Relaxed structures: Sn5Ge2Si5

In Sn5Ge2Si5, every Sn atom was replaced by C or Pb. Each began in the structure of Sn5Ge2Si5, and the atoms and the lattice relaxed within its symmetry.

Sn5Ge2Si5 (Pmm2), relaxed in PBE (CP2K):
{"group": "Pmm2", "cell": {"a": 4.233, "b": 4.264, "c": 18.175}, "sites": [["Ge", "1c", 0.5, 0, 0.2288], ["Ge", "1d", 0.5, 0.5, 0.6748], ["Si", "1a", 0, 0, 0.1554], ["Si", "1a", 0, 0, 0.5015], ["Si", "1a", 0, 0, 0.8482], ["Si", "1b", 0, 0.5, 0.0873], ["Si", "1c", 0.5, 0, 0.9172], ["Sn", "1b", 0, 0.5, 0.4179], ["Sn", "1b", 0, 0.5, 0.7634], ["Sn", "1c", 0.5, 0, 0.587], ["Sn", "1d", 0.5, 0.5, 0.0019], ["Sn", "1d", 0.5, 0.5, 0.3165]]}

C5Ge2Si5 (Pmm2), unstable to distortion according to a learned potential, relaxed in PBE (CP2K):
{"group": "Pmm2", "cell": {"a": 3.118, "b": 3.262, "c": 14.762}, "sites": [["C", "1b", 0, 0.5, 0.4322], ["C", "1b", 0, 0.5, 0.7363], ["C", "1c", 0.5, 0, 0.5747], ["C", "1d", 0.5, 0.5, 0.3729], ["C", "1d", 0.5, 0.5, 0.9859], ["Ge", "1c", 0.5, 0, 0.2917], ["Ge", "1d", 0.5, 0.5, 0.6537], ["Si", "1a", 0, 0, 0.1666], ["Si", "1a", 0, 0, 0.5026], ["Si", "1a", 0, 0, 0.8043], ["Si", "1b", 0, 0.5, 0.0603], ["Si", "1c", 0.5, 0, 0.919]]}

Pb5Ge2Si5 (Pmm2), relaxed in PBE (CP2K):
{"group": "Pmm2", "cell": {"a": 4.253, "b": 4.367, "c": 18.922}, "sites": [["Ge", "1c", 0.5, 0, 0.2212], ["Ge", "1d", 0.5, 0.5, 0.678], ["Pb", "1b", 0, 0.5, 0.4201], ["Pb", "1b", 0, 0.5, 0.7674], ["Pb", "1c", 0.5, 0, 0.5905], ["Pb", "1d", 0.5, 0.5, 0.002], ["Pb", "1d", 0.5, 0.5, 0.3087], ["Si", "1a", 0, 0, 0.1508], ["Si", "1a", 0, 0, 0.5031], ["Si", "1a", 0, 0, 0.8522], ["Si", "1b", 0, 0.5, 0.0882], ["Si", "1c", 0.5, 0, 0.9178]]}

Pb5Ge2Si5 (Pmm2), held on the lattice of Sn5Ge2Si5, relaxed in PBEsol (VASP):
{"group": "Pmm2", "cell": {"a": 4.172, "b": 4.202, "c": 17.838}, "sites": [["Ge", "1c", 0.5, 0, 0.2189], ["Ge", "1d", 0.5, 0.5, 0.6788], ["Pb", "1b", 0, 0.5, 0.4187], ["Pb", "1b", 0, 0.5, 0.7681], ["Pb", "1c", 0.5, 0, 0.5902], ["Pb", "1d", 0.5, 0.5, 0.0029], ["Pb", "1d", 0.5, 0.5, 0.3078], ["Si", "1a", 0, 0, 0.1513], ["Si", "1a", 0, 0, 0.503], ["Si", "1a", 0, 0, 0.8541], ["Si", "1b", 0, 0.5, 0.089], ["Si", "1c", 0.5, 0, 0.9172]]}

Pb5Ge2Si5 (Pmm2), held on the lattice of Sn5Ge2Si5, relaxed in PBE (CP2K):
{"group": "Pmm2", "cell": {"a": 4.237, "b": 4.262, "c": 18.142}, "sites": [["Ge", "1c", 0.5, 0, 0.2206], ["Ge", "1d", 0.5, 0.5, 0.6785], ["Pb", "1b", 0, 0.5, 0.4187], ["Pb", "1b", 0, 0.5, 0.7674], ["Pb", "1c", 0.5, 0, 0.5899], ["Pb", "1d", 0.5, 0.5, 0.0026], ["Pb", "1d", 0.5, 0.5, 0.3092], ["Si", "1a", 0, 0, 0.1514], ["Si", "1a", 0, 0, 0.5029], ["Si", "1a", 0, 0, 0.8533], ["Si", "1b", 0, 0.5, 0.0885], ["Si", "1c", 0.5, 0, 0.9171]]}
